Relaxed structures: PbCdSe2

In PbCdSe2, every Se atom was replaced by S or Te. Each began in the structure of PbCdSe2, and the atoms and the lattice relaxed within its symmetry.

PbCdSe2 (R3m), unstable to distortion according to a learned potential, relaxed in PBE (VASP):
{"group": "R3m", "cell": {"a": 4.436, "c": 24.545}, "sites": [["Cd", "3a", 0, 0, 0.4993], ["Pb", "3a", 0, 0, 0.9975], ["Se", "3a", 0, 0, 0.3869], ["Se", "3a", 0, 0, 0.8662]]}

PbCdTe2 (R3m), unstable to distortion according to a learned potential, relaxed in PBE (VASP):
{"group": "R3m", "cell": {"a": 4.709, "c": 26.294}, "sites": [["Cd", "3a", 0, 0, 0.4991], ["Pb", "3a", 0, 0, 0.9971], ["Te", "3a", 0, 0, 0.3872], ["Te", "3a", 0, 0, 0.8666]]}

PbCdS2 (R3m), held on the lattice of PbCdSe2, relaxed in PBE (VASP):
{"group": "R3m", "cell": {"a": 4.436, "c": 24.545}, "sites": [["Cd", "3a", 0, 0, 0.5001], ["Pb", "3a", 0, 0, 0.9981], ["S", "3a", 0, 0, 0.1378], ["S", "3a", 0, 0, 0.6139]]}
